Relaxed structures: Al12As9SbP2

Biaxial strain was applied to Al12As9SbP2 in the (010) plane. Positive strain is tensile. Indices refer to the conventional cell of the ordered crystal (Pm). The atoms and the rest of the lattice relaxed, so that the only stress is the imposed one.

Al12As9SbP2 (Pm), -1.2% biaxial strain in the (010) plane, relaxed in PBE:
{"group": "Pm", "cell": {"a": 6.93, "b": 8.172, "c": 9.803, "beta": 90.07}, "sites": [["Al", "1a", 0.1647, 0, 0.33], ["Al", "1a", 0.4985, 0, 0.0044], ["Al", "1a", 0.8344, 0, 0.6641], ["Al", "1b", 0.1735, 0.5, 0.3163], ["Al", "1b", 0.5086, 0.5, 0.004], ["Al", "1b", 0.8141, 0.5, 0.6779], ["Al", "2c", 0.3401, 0.2377, 0.6721], ["Al", "2c", 0.6629, 0.2577, 0.3319], ["Al", "2c", 0.9943, 0.2539, 0.9948], ["As", "1a", 0.1673, 0, 0.5822], ["As", "1a", 0.504, 0, 0.2547], ["As", "1a", 0.8318, 0, 0.9144], ["As", "2c", 0.3363, 0.2508, 0.9226], ["As", "2c", 0.6685, 0.2488, 0.5836], ["As", "2c", 0.9982, 0.2503, 0.2454], ["P", "1b", 0.5042, 0.5, 0.2474], ["P", "1b", 0.8318, 0.5, 0.9204], ["Sb", "1b", 0.1665, 0.5, 0.5834]]}

Al12As9SbP2 (Pm), +1.2% biaxial strain in the (010) plane, relaxed in PBE:
{"group": "Pm", "cell": {"a": 7.098, "b": 8.058, "c": 10.041, "beta": 90.07}, "sites": [["Al", "1a", 0.1664, 0, 0.3314], ["Al", "1a", 0.4997, 0, 0.0046], ["Al", "1a", 0.8365, 0, 0.6651], ["Al", "1b", 0.1758, 0.5, 0.3176], ["Al", "1b", 0.51, 0.5, 0.0048], ["Al", "1b", 0.8164, 0.5, 0.6788], ["Al", "2c", 0.342, 0.2381, 0.6727], ["Al", "2c", 0.6647, 0.2575, 0.3326], ["Al", "2c", 0.9958, 0.2538, 0.9961], ["As", "1a", 0.166, 0, 0.5819], ["As", "1a", 0.5016, 0, 0.2531], ["As", "1a", 0.83, 0, 0.9136], ["As", "2c", 0.3343, 0.251, 0.9212], ["As", "2c", 0.6664, 0.2487, 0.5829], ["As", "2c", 0.997, 0.2504, 0.2447], ["P", "1b", 0.503, 0.5, 0.2465], ["P", "1b", 0.8299, 0.5, 0.9197], ["Sb", "1b", 0.1642, 0.5, 0.5822]]}

Al12As9SbP2 (Pm), +2.4% biaxial strain in the (010) plane, relaxed in PBE:
{"group": "Pm", "cell": {"a": 7.183, "b": 8.01, "c": 10.16, "beta": 90.07}, "sites": [["Al", "1a", 0.167, 0, 0.3319], ["Al", "1a", 0.5002, 0, 0.0047], ["Al", "1a", 0.8373, 0, 0.6655], ["Al", "1b", 0.1766, 0.5, 0.3181], ["Al", "1b", 0.5106, 0.5, 0.005], ["Al", "1b", 0.8174, 0.5, 0.6792], ["Al", "2c", 0.3427, 0.2383, 0.673], ["Al", "2c", 0.6653, 0.2574, 0.3328], ["Al", "2c", 0.9964, 0.2538, 0.9967], ["As", "1a", 0.1655, 0, 0.5818], ["As", "1a", 0.5006, 0, 0.2525], ["As", "1a", 0.8294, 0, 0.9133], ["As", "2c", 0.3336, 0.251, 0.9207], ["As", "2c", 0.6656, 0.2487, 0.5827], ["As", "2c", 0.9965, 0.2505, 0.2445], ["P", "1b", 0.5025, 0.5, 0.2461], ["P", "1b", 0.8292, 0.5, 0.9195], ["Sb", "1b", 0.1633, 0.5, 0.5818]]}

Al12As9SbP2 (Pm), +2.4% biaxial strain in the (010) plane, other dimensions held, relaxed in PBE:
{"group": "Pm", "cell": {"a": 7.183, "b": 8.112, "c": 10.16, "beta": 90.07}, "sites": [["Al", "1a", 0.1666, 0, 0.3315], ["Al", "1a", 0.4997, 0, 0.0044], ["Al", "1a", 0.8366, 0, 0.6653], ["Al", "1b", 0.176, 0.5, 0.318], ["Al", "1b", 0.5102, 0.5, 0.0048], ["Al", "1b", 0.8169, 0.5, 0.6788], ["Al", "2c", 0.3421, 0.2383, 0.6726], ["Al", "2c", 0.6647, 0.2574, 0.3326], ["Al", "2c", 0.996, 0.254, 0.9964], ["As", "1a", 0.166, 0, 0.5821], ["As", "1a", 0.5011, 0, 0.2526], ["As", "1a", 0.83, 0, 0.9137], ["As", "2c", 0.3342, 0.2509, 0.9209], ["As", "2c", 0.6661, 0.2487, 0.5831], ["As", "2c", 0.997, 0.2506, 0.2447], ["P", "1b", 0.5028, 0.5, 0.2464], ["P", "1b", 0.8296, 0.5, 0.9196], ["Sb", "1b", 0.1641, 0.5, 0.5823]]}
